Relaxed structures: Cd2Zn3Se3Te2

In Cd2Zn3Se3Te2, one Se atom in 9 (next to 4 Zn) was replaced by P, S or Bi. All runs used one cell of 30 atoms, in which the atoms and the lattice relaxed.

Cd2Zn3Se3Te2 (Cm), relaxed in PBEsol (VASP):
{"group": "Cm", "cell": {"a": 7.315, "b": 4.223, "c": 17.573, "beta": 98.0}, "sites": [["Cd", "2a", 0.0972, 0.5, 0.7913], ["Cd", "2a", 0.3994, 0, 0.1979], ["Se", "2a", 0.0467, 0.5, 0.6401], ["Se", "2a", 0.1531, 0, 0.4597], ["Se", "2a", 0.4489, 0.5, 0.8463], ["Te", "2a", 0.2568, 0.5, 0.2696], ["Te", "2a", 0.3462, 0, 0.0387], ["Zn", "2a", 0.2, 0, 0.6003], ["Zn", "2a", 0.3065, 0.5, 0.4201], ["Zn", "2a", 0.4952, 0.5, 0.9859]]}

P substituting for Se (next to 4 Zn) in Cd2Zn3Se3Te2 (Cm), 1 in 9, relaxed in PBEsol (VASP):
30
Lattice="-0.002 7.2412 0.0012 6.2681 3.6189 0.0024 -2.0944 -1.2092 -17.5202" pbc="T T T"
Zn -0.008 2.411 -17.231
Zn 2.081 6.03 -17.224
Zn 4.17 9.649 -17.229
Se -0.007 2.415 -14.825
Se 2.089 6.035 -14.819
Se 4.175 9.648 -14.823
Cd 2.082 1.208 -13.806
Cd -0.001 4.828 -13.805
Cd 4.176 4.819 -13.804
Se 2.082 1.206 -11.203
Se -0.002 4.827 -11.202
Se 4.175 4.82 -11.201
Zn -0.004 -0.002 -10.482
Zn 2.085 3.618 -10.481
Zn 4.172 7.237 -10.377
P 4.174 7.238 -8.071
Se -0.003 -0.002 -8.033
Se 2.085 3.618 -8.032
Zn -0.129 2.484 -7.521
Zn 2.208 6.103 -7.521
Zn 4.173 9.508 -7.519
Te 0.014 2.407 -4.78
Te 4.18 2.429 -4.779
Te 2.077 6.028 -4.78
Cd -0.017 4.819 -3.438
Cd 4.178 4.845 -3.435
Cd 2.104 8.438 -3.435
Te -0.004 4.826 -0.68
Te 4.177 4.828 -0.677
Te 2.088 8.446 -0.677

S substituting for Se (next to 4 Zn) in Cd2Zn3Se3Te2 (Cm), 1 in 9, relaxed in PBEsol (VASP):
30
Lattice="-0.0005 7.2875 0.0012 6.3104 3.6433 0.0025 -2.1086 -1.2174 -17.3774" pbc="T T T"
Zn -0.005 2.427 -17.123
Zn 4.202 2.426 -17.122
Zn 2.095 6.068 -17.132
Se 0.002 2.423 -14.698
Se 4.203 2.434 -14.696
Se 2.093 6.067 -14.704
Cd -0.012 4.852 -13.727
Cd 4.201 4.867 -13.726
Cd 2.108 8.492 -13.726
Se -0.013 4.851 -11.097
Se 4.202 4.867 -11.097
Se 2.109 8.494 -11.097
Zn -0.004 -0.002 -10.416
Zn 2.1 3.641 -10.415
Zn 4.203 7.285 -10.352
Se -0.003 -0.001 -7.979
Se 2.101 3.641 -7.978
S 4.204 7.285 -8.006
Zn -0.081 2.474 -7.339
Zn 2.177 6.115 -7.342
Zn 4.205 9.624 -7.337
Te -0.006 2.434 -4.714
Te 2.109 6.076 -4.718
Te 4.208 9.709 -4.711
Cd 2.102 1.214 -3.45
Cd 0.003 4.86 -3.447
Cd 4.205 4.857 -3.449
Te 2.1 1.217 -0.682
Te 0.002 4.859 -0.679
Te 4.207 4.854 -0.681

Bi substituting for Se (next to 4 Zn) in Cd2Zn3Se3Te2 (Cm), 1 in 9, spin-polarized, relaxed in PBEsol (VASP):
30
Lattice="-0.0031 7.3737 0.0067 6.3812 3.6842 0.0135 -2.1547 -1.244 -17.43" pbc="T T T"
Zn -0.028 2.445 -17.184
Zn 4.227 9.813 -17.17
Zn 2.103 6.131 -17.148
Se -0.038 2.454 -14.753
Se 2.116 6.139 -14.724
Se 4.229 9.8 -14.739
Cd 2.084 1.23 -13.81
Cd -0.013 4.909 -13.803
Cd 4.233 4.876 -13.803
Se 2.078 1.229 -11.182
Se -0.006 4.914 -11.174
Se 4.229 4.871 -11.175
Zn 4.218 7.352 -10.575
Zn -0.024 -0.014 -10.465
Zn 2.102 3.672 -10.458
Se -0.017 -0.008 -8.01
Se 2.11 3.676 -8.003
Bi 4.241 7.365 -7.901
Zn 0.103 2.378 -7.328
Zn 4.237 2.586 -7.321
Zn 1.983 6.062 -7.344
Te 0.038 2.438 -4.656
Te 2.101 6.13 -4.672
Te 4.256 2.5 -4.649
Cd -0.028 4.901 -3.43
Cd 4.25 4.954 -3.411
Cd 2.157 8.579 -3.411
Te -0.003 4.915 -0.654
Te 4.258 4.926 -0.635
Te 2.137 8.6 -0.635
